Relaxed structures: LaNi2P2

Biaxial strain was applied to LaNi2P2 in the (001) plane. Positive strain is tensile. The atoms and the rest of the lattice relaxed, so that the only stress is the imposed one.

LaNi2P2 (I4/mmm), relaxed in AM05 (VASP):
{"group": "I4/mmm", "cell": {"a": 3.955, "c": 9.468}, "sites": [["La", "2a", 0, 0, 0], ["Ni", "4d", 0, 0.5, 0.25], ["P", "4e", 0, 0, 0.3702]]}

LaNi2P2 (I4/mmm), relaxed in r2SCAN+SOC (our DFT code):
{"group": "I4/mmm", "cell": {"a": 3.992, "c": 9.687}, "sites": [["La", "2a", 0, 0, 0], ["Ni", "4d", 0, 0.5, 0.25], ["P", "4e", 0, 0, 0.3656]]}

LaNi2P2 (I4/mmm), -1% biaxial strain in the (001) plane, relaxed in r2SCAN (our DFT code):
{"group": "I4/mmm", "cell": {"a": 3.951, "c": 10.262}, "sites": [["La", "2a", 0, 0, 0], ["Ni", "4d", 0, 0.5, 0.25], ["P", "4e", 0, 0, 0.3569]]}

LaNi2P2 (I4/mmm), -1% biaxial strain in the (001) plane, relaxed in PBEsol (our DFT code):
{"group": "I4/mmm", "cell": {"a": 3.919, "c": 9.624}, "sites": [["La", "2a", 0, 0, 0], ["Ni", "4d", 0, 0.5, 0.25], ["P", "4e", 0, 0, 0.3694]]}

LaNi2P2 (I4/mmm), -1% biaxial strain in the (001) plane, relaxed in AM05 (VASP):
{"group": "I4/mmm", "cell": {"a": 3.915, "c": 9.567}, "sites": [["La", "2a", 0, 0, 0], ["Ni", "4d", 0, 0.5, 0.25], ["P", "4e", 0, 0, 0.3704]]}

LaNi2P2 (I4/mmm), -1% biaxial strain in the (001) plane, relaxed in r2SCAN+SOC (our DFT code):
{"group": "I4/mmm", "cell": {"a": 3.952, "c": 10.257}, "sites": [["La", "2a", 0, 0, 0], ["Ni", "4d", 0, 0.5, 0.25], ["P", "4e", 0, 0, 0.3569]]}

LaNi2P2 (I4/mmm), -1% biaxial strain in the (001) plane, relaxed in LDA (CP2K):
{"group": "I4/mmm", "cell": {"a": 3.889, "c": 9.666}, "sites": [["La", "2a", 0, 0, 0], ["Ni", "4d", 0, 0.5, 0.25], ["P", "4e", 0, 0, 0.3665]]}

LaNi2P2 (I4/mmm), +1% biaxial strain in the (001) plane, relaxed in r2SCAN (our DFT code):
{"group": "I4/mmm", "cell": {"a": 4.031, "c": 9.569}, "sites": [["La", "2a", 0, 0, 0], ["Ni", "4d", 0, 0.5, 0.25], ["P", "4e", 0, 0, 0.3661]]}

LaNi2P2 (I4/mmm), +1% biaxial strain in the (001) plane, relaxed in PBEsol (our DFT code):
{"group": "I4/mmm", "cell": {"a": 3.999, "c": 9.419}, "sites": [["La", "2a", 0, 0, 0], ["Ni", "4d", 0, 0.5, 0.25], ["P", "4e", 0, 0, 0.369]]}

LaNi2P2 (I4/mmm), +1% biaxial strain in the (001) plane, relaxed in AM05 (VASP):
{"group": "I4/mmm", "cell": {"a": 3.994, "c": 9.377}, "sites": [["La", "2a", 0, 0, 0], ["Ni", "4d", 0, 0.5, 0.25], ["P", "4e", 0, 0, 0.3699]]}

LaNi2P2 (I4/mmm), +1% biaxial strain in the (001) plane, relaxed in r2SCAN+SOC (our DFT code):
{"group": "I4/mmm", "cell": {"a": 4.032, "c": 9.567}, "sites": [["La", "2a", 0, 0, 0], ["Ni", "4d", 0, 0.5, 0.25], ["P", "4e", 0, 0, 0.366]]}

LaNi2P2 (I4/mmm), +1% biaxial strain in the (001) plane, relaxed in LDA (CP2K):
{"group": "I4/mmm", "cell": {"a": 3.967, "c": 9.401}, "sites": [["La", "2a", 0, 0, 0], ["Ni", "4d", 0, 0.5, 0.25], ["P", "4e", 0, 0, 0.3673]]}

LaNi2P2 (I4/mmm), +2% biaxial strain in the (001) plane, relaxed in r2SCAN (our DFT code):
{"group": "I4/mmm", "cell": {"a": 4.071, "c": 9.466}, "sites": [["La", "2a", 0, 0, 0], ["Ni", "4d", 0, 0.5, 0.25], ["P", "4e", 0, 0, 0.3662]]}

LaNi2P2 (I4/mmm), +2% biaxial strain in the (001) plane, relaxed in PBEsol (our DFT code):
{"group": "I4/mmm", "cell": {"a": 4.038, "c": 9.329}, "sites": [["La", "2a", 0, 0, 0], ["Ni", "4d", 0, 0.5, 0.25], ["P", "4e", 0, 0, 0.3687]]}

LaNi2P2 (I4/mmm), +2% biaxial strain in the (001) plane, relaxed in AM05 (VASP):
{"group": "I4/mmm", "cell": {"a": 4.034, "c": 9.293}, "sites": [["La", "2a", 0, 0, 0], ["Ni", "4d", 0, 0.5, 0.25], ["P", "4e", 0, 0, 0.3695]]}

LaNi2P2 (I4/mmm), +2% biaxial strain in the (001) plane, relaxed in r2SCAN+SOC (our DFT code):
{"group": "I4/mmm", "cell": {"a": 4.072, "c": 9.466}, "sites": [["La", "2a", 0, 0, 0], ["Ni", "4d", 0, 0.5, 0.25], ["P", "4e", 0, 0, 0.3661]]}

LaNi2P2 (I4/mmm), +2% biaxial strain in the (001) plane, relaxed in LDA (CP2K):
{"group": "I4/mmm", "cell": {"a": 4.006, "c": 9.303}, "sites": [["La", "2a", 0, 0, 0], ["Ni", "4d", 0, 0.5, 0.25], ["P", "4e", 0, 0, 0.3671]]}

LaNi2P2 (I4/mmm), +2% biaxial strain in the (001) plane, other dimensions held, relaxed in r2SCAN (our DFT code):
{"group": "I4/mmm", "cell": {"a": 4.071, "c": 9.697}, "sites": [["La", "2a", 0, 0, 0], ["Ni", "4d", 0, 0.5, 0.25], ["P", "4e", 0, 0, 0.3629]]}

LaNi2P2 (I4/mmm), +2% biaxial strain in the (001) plane, other dimensions held, relaxed in PBEsol (our DFT code):
{"group": "I4/mmm", "cell": {"a": 4.038, "c": 9.516}, "sites": [["La", "2a", 0, 0, 0], ["Ni", "4d", 0, 0.5, 0.25], ["P", "4e", 0, 0, 0.3672]]}

LaNi2P2 (I4/mmm), +2% biaxial strain in the (001) plane, other dimensions held, relaxed in AM05 (VASP):
{"group": "I4/mmm", "cell": {"a": 4.034, "c": 9.469}, "sites": [["La", "2a", 0, 0, 0], ["Ni", "4d", 0, 0.5, 0.25], ["P", "4e", 0, 0, 0.3683]]}

LaNi2P2 (I4/mmm), +2% biaxial strain in the (001) plane, other dimensions held, relaxed in r2SCAN+SOC (our DFT code):
{"group": "I4/mmm", "cell": {"a": 4.072, "c": 9.689}, "sites": [["La", "2a", 0, 0, 0], ["Ni", "4d", 0, 0.5, 0.25], ["P", "4e", 0, 0, 0.363]]}

LaNi2P2 (I4/mmm), +2% biaxial strain in the (001) plane, other dimensions held, relaxed in LDA (CP2K):
{"group": "I4/mmm", "cell": {"a": 4.006, "c": 9.508}, "sites": [["La", "2a", 0, 0, 0], ["Ni", "4d", 0, 0.5, 0.25], ["P", "4e", 0, 0, 0.3651]]}
